Relaxed structures: Si8C2SnGe5

Shear strain was applied to Si8C2SnGe5 between [100] and [010]. The strain is the decrease of the right angle between them, in hundredths of a radian. Indices refer to the conventional cell of the ordered crystal (Fmm2). On the tetragonal axes of the simpler crystal in which Sn and Ge aren't told apart, [010] is of the type <100> and [100] is of the type <100>. Only the atoms relaxed in the strained cells.

Si8C2SnGe5 (Fmm2), +0.75% shear strain between [100] and [010], relaxed in r2SCAN (VASP):
{"group": "C2", "cell": {"a": 7.461, "b": 21.454, "c": 5.266, "beta": 134.67}, "sites": [["C", "2a", 0, 0.2469, 0], ["C", "2a", 0, 0.7469, 0], ["Ge", "2a", 0, 0.0026, 0], ["Ge", "2a", 0, 0.5027, 0], ["Ge", "2b", 0, 0.1374, 0.5], ["Ge", "2b", 0, 0.3632, 0.5], ["Ge", "2b", 0, 0.6339, 0.5], ["Si", "4c", 0.2349, 0.4361, 0.9697], ["Si", "4c", 0.2431, 0.2926, 0.4996], ["Si", "4c", 0.2451, 0.0693, 0.5], ["Si", "4c", 0.2468, 0.7019, 0.9939], ["Sn", "2b", 0, 0.8668, 0.5]]}

Si8C2SnGe5 (Fmm2), +0.75% shear strain between [100] and [010], relaxed in PBEsol (GPAW):
{"group": "C2", "cell": {"a": 7.431, "b": 21.473, "c": 5.263, "beta": 134.48}, "sites": [["C", "2a", 0, 0.2471, 0], ["C", "2a", 0, 0.7471, 0], ["Ge", "2a", 0, 0.0028, 0], ["Ge", "2a", 0, 0.5029, 0], ["Ge", "2b", 0, 0.1388, 0.5], ["Ge", "2b", 0, 0.3623, 0.5], ["Ge", "2b", 0, 0.6348, 0.5], ["Si", "4c", 0.2346, 0.4354, 0.9693], ["Si", "4c", 0.2435, 0.2906, 0.4998], ["Si", "4c", 0.2447, 0.0697, 0.4999], ["Si", "4c", 0.2464, 0.7034, 0.993], ["Sn", "2b", 0, 0.8662, 0.5]]}

Si8C2SnGe5 (Fmm2), +1.5% shear strain between [100] and [010], relaxed in r2SCAN (VASP):
{"group": "C2", "cell": {"a": 7.461, "b": 21.454, "c": 5.247, "beta": 134.45}, "sites": [["C", "2a", 0, 0.2469, 0], ["C", "2a", 0, 0.7468, 0], ["Ge", "2a", 0, 0.0026, 0], ["Ge", "2a", 0, 0.5027, 0], ["Ge", "2b", 0, 0.1374, 0.5], ["Ge", "2b", 0, 0.3632, 0.5], ["Ge", "2b", 0, 0.6339, 0.5], ["Si", "4c", 0.2349, 0.4361, 0.9697], ["Si", "4c", 0.2429, 0.2926, 0.4993], ["Si", "4c", 0.2451, 0.0693, 0.4999], ["Si", "4c", 0.2467, 0.7019, 0.9939], ["Sn", "2b", 0, 0.8668, 0.5]]}

Si8C2SnGe5 (Fmm2), +1.5% shear strain between [100] and [010], relaxed in PBEsol (GPAW):
{"group": "C2", "cell": {"a": 7.431, "b": 21.473, "c": 5.243, "beta": 134.26}, "sites": [["C", "2b", 0, 0.2471, 0.5], ["C", "2b", 0, 0.7471, 0.5], ["Ge", "2a", 0, 0.1388, 0], ["Ge", "2a", 0, 0.3623, 0], ["Ge", "2a", 0, 0.6348, 0], ["Ge", "2b", 0, 0.0027, 0.5], ["Ge", "2b", 0, 0.5029, 0.5], ["Si", "4c", 0.2346, 0.4354, 0.4693], ["Si", "4c", 0.2434, 0.2906, 0.9995], ["Si", "4c", 0.2446, 0.0697, 0.9998], ["Si", "4c", 0.2463, 0.7034, 0.493], ["Sn", "2a", 0, 0.8662, 0]]}

Si8C2SnGe5 (Fmm2), +2.25% shear strain between [100] and [010], relaxed in r2SCAN (VASP):
{"group": "C2", "cell": {"a": 7.461, "b": 21.454, "c": 5.227, "beta": 134.24}, "sites": [["C", "2a", 0, 0.2469, 0], ["C", "2a", 0, 0.7468, 0], ["Ge", "2a", 0, 0.0026, 0], ["Ge", "2a", 0, 0.5027, 0], ["Ge", "2b", 0, 0.1374, 0.5], ["Ge", "2b", 0, 0.3632, 0.5], ["Ge", "2b", 0, 0.6339, 0.5], ["Si", "4c", 0.2348, 0.4361, 0.9697], ["Si", "4c", 0.2427, 0.2925, 0.4989], ["Si", "4c", 0.2451, 0.0693, 0.4999], ["Si", "4c", 0.2465, 0.7019, 0.9939], ["Sn", "2b", 0, 0.8668, 0.5]]}

Si8C2SnGe5 (Fmm2), +2.25% shear strain between [100] and [010], relaxed in PBEsol (GPAW):
{"group": "C2", "cell": {"a": 7.431, "b": 21.473, "c": 5.223, "beta": 134.04}, "sites": [["C", "2b", 0, 0.2471, 0.5], ["C", "2b", 0, 0.7471, 0.5], ["Ge", "2a", 0, 0.1388, 0], ["Ge", "2a", 0, 0.3623, 0], ["Ge", "2a", 0, 0.6348, 0], ["Ge", "2b", 0, 0.0027, 0.5], ["Ge", "2b", 0, 0.503, 0.5], ["Si", "4c", 0.2345, 0.4354, 0.4693], ["Si", "4c", 0.2433, 0.2905, 0.9993], ["Si", "4c", 0.2445, 0.0697, 0.9996], ["Si", "4c", 0.2462, 0.7034, 0.493], ["Sn", "2a", 0, 0.8662, 0]]}
